Relaxed structures: CdS

A uniaxial stress strained CdS along [001]. Positive strain is tensile. The atoms and the rest of the lattice relaxed, so that the only stress is the imposed one.

CdS (Fm-3m), relaxed in vdW-DF-C09 (SIESTA):
{"group": "Fm-3m", "cell": {"a": 5.427}, "sites": [["Cd", "4a", 0, 0, 0], ["S", "4b", 0, 0, 0.5]]}

CdS (Fm-3m), +1.5% uniaxial strain along [001], relaxed in HSE06 (our DFT code):
{"group": "I4/mmm", "cell": {"a": 3.84, "c": 5.535}, "sites": [["Cd", "2a", 0, 0, 0], ["S", "2b", 0, 0, 0.5]]}

CdS (Fm-3m), +1.5% uniaxial strain along [001], relaxed in PBEsol (our DFT code):
{"group": "I4/mmm", "cell": {"a": 3.801, "c": 5.478}, "sites": [["Cd", "2a", 0, 0, 0], ["S", "2b", 0, 0, 0.5]]}

CdS (Fm-3m), +1.5% uniaxial strain along [001], relaxed in r2SCAN (our DFT code):
{"group": "I4/mmm", "cell": {"a": 3.84, "c": 5.535}, "sites": [["Cd", "2a", 0, 0, 0], ["S", "2b", 0, 0, 0.5]]}

CdS (Fm-3m), +1.5% uniaxial strain along [001], relaxed in PBEsol+D3(BJ) (GPAW):
{"group": "I4/mmm", "cell": {"a": 3.756, "c": 5.412}, "sites": [["Cd", "2a", 0, 0, 0], ["S", "2b", 0, 0, 0.5]]}

CdS (Fm-3m), +1.5% uniaxial strain along [001], relaxed in mBEEF (VASP):
{"group": "I4/mmm", "cell": {"a": 3.863, "c": 5.57}, "sites": [["Cd", "2a", 0, 0, 0], ["S", "2b", 0, 0, 0.5]]}

CdS (Fm-3m), +1.5% uniaxial strain along [001], relaxed in vdW-DF-C09 (SIESTA):
{"group": "I4/mmm", "cell": {"a": 3.825, "c": 5.508}, "sites": [["Cd", "2a", 0, 0, 0], ["S", "2b", 0, 0, 0.5]]}

CdS (Fm-3m), +3% uniaxial strain along [001], relaxed in HSE06 (our DFT code):
{"group": "I4/mmm", "cell": {"a": 3.825, "c": 5.617}, "sites": [["Cd", "2a", 0, 0, 0], ["S", "2b", 0, 0, 0.5]]}

CdS (Fm-3m), +3% uniaxial strain along [001], relaxed in PBEsol (our DFT code):
{"group": "I4/mmm", "cell": {"a": 3.787, "c": 5.559}, "sites": [["Cd", "2a", 0, 0, 0], ["S", "2b", 0, 0, 0.5]]}

CdS (Fm-3m), +3% uniaxial strain along [001], relaxed in r2SCAN (our DFT code):
{"group": "I4/mmm", "cell": {"a": 3.826, "c": 5.617}, "sites": [["Cd", "2a", 0, 0, 0], ["S", "2b", 0, 0, 0.5]]}

CdS (Fm-3m), +3% uniaxial strain along [001], relaxed in PBEsol+D3(BJ) (GPAW):
{"group": "I4/mmm", "cell": {"a": 3.744, "c": 5.492}, "sites": [["Cd", "2a", 0, 0, 0], ["S", "2b", 0, 0, 0.5]]}

CdS (Fm-3m), +3% uniaxial strain along [001], relaxed in mBEEF (VASP):
{"group": "I4/mmm", "cell": {"a": 3.847, "c": 5.652}, "sites": [["Cd", "2a", 0, 0, 0], ["S", "2b", 0, 0, 0.5]]}

CdS (Fm-3m), +3% uniaxial strain along [001], relaxed in vdW-DF-C09 (SIESTA):
{"group": "I4/mmm", "cell": {"a": 3.814, "c": 5.59}, "sites": [["Cd", "2a", 0, 0, 0], ["S", "2b", 0, 0, 0.5]]}

CdS (Fm-3m), +4.5% uniaxial strain along [001], relaxed in HSE06 (our DFT code):
{"group": "I4/mmm", "cell": {"a": 3.812, "c": 5.699}, "sites": [["Cd", "2a", 0, 0, 0], ["S", "2b", 0, 0, 0.5]]}

CdS (Fm-3m), +4.5% uniaxial strain along [001], relaxed in PBEsol (our DFT code):
{"group": "I4/mmm", "cell": {"a": 3.775, "c": 5.64}, "sites": [["Cd", "2a", 0, 0, 0], ["S", "2b", 0, 0, 0.5]]}

CdS (Fm-3m), +4.5% uniaxial strain along [001], relaxed in r2SCAN (our DFT code):
{"group": "I4/mmm", "cell": {"a": 3.813, "c": 5.699}, "sites": [["Cd", "2a", 0, 0, 0], ["S", "2b", 0, 0, 0.5]]}

CdS (Fm-3m), +4.5% uniaxial strain along [001], relaxed in PBEsol+D3(BJ) (GPAW):
{"group": "I4/mmm", "cell": {"a": 3.733, "c": 5.572}, "sites": [["Cd", "2a", 0, 0, 0], ["S", "2b", 0, 0, 0.5]]}

CdS (Fm-3m), +4.5% uniaxial strain along [001], relaxed in mBEEF (VASP):
{"group": "I4/mmm", "cell": {"a": 3.833, "c": 5.734}, "sites": [["Cd", "2a", 0, 0, 0], ["S", "2b", 0, 0, 0.5]]}

CdS (Fm-3m), +4.5% uniaxial strain along [001], relaxed in vdW-DF-C09 (SIESTA):
{"group": "I4/mmm", "cell": {"a": 3.803, "c": 5.671}, "sites": [["Cd", "2a", 0, 0, 0], ["S", "2b", 0, 0, 0.5]]}

CdS (Fm-3m), +4.5% uniaxial strain along [001], other dimensions held, relaxed in HSE06 (our DFT code):
{"group": "I4/mmm", "cell": {"a": 3.856, "c": 5.699}, "sites": [["Cd", "2a", 0, 0, 0], ["S", "2b", 0, 0, 0.5]]}

CdS (Fm-3m), +4.5% uniaxial strain along [001], other dimensions held, relaxed in PBEsol (our DFT code):
{"group": "I4/mmm", "cell": {"a": 3.816, "c": 5.64}, "sites": [["Cd", "2a", 0, 0, 0], ["S", "2b", 0, 0, 0.5]]}

CdS (Fm-3m), +4.5% uniaxial strain along [001], other dimensions held, relaxed in r2SCAN (our DFT code):
{"group": "I4/mmm", "cell": {"a": 3.856, "c": 5.699}, "sites": [["Cd", "2a", 0, 0, 0], ["S", "2b", 0, 0, 0.5]]}

CdS (Fm-3m), +4.5% uniaxial strain along [001], other dimensions held, relaxed in PBEsol+D3(BJ) (GPAW):
{"group": "I4/mmm", "cell": {"a": 3.77, "c": 5.572}, "sites": [["Cd", "2a", 0, 0, 0], ["S", "2b", 0, 0, 0.5]]}

CdS (Fm-3m), +4.5% uniaxial strain along [001], other dimensions held, relaxed in mBEEF (VASP):
{"group": "I4/mmm", "cell": {"a": 3.88, "c": 5.734}, "sites": [["Cd", "2a", 0, 0, 0], ["S", "2b", 0, 0, 0.5]]}

CdS (Fm-3m), +4.5% uniaxial strain along [001], other dimensions held, relaxed in vdW-DF-C09 (SIESTA):
{"group": "I4/mmm", "cell": {"a": 3.837, "c": 5.671}, "sites": [["Cd", "2a", 0, 0, 0], ["S", "2b", 0, 0, 0.5]]}
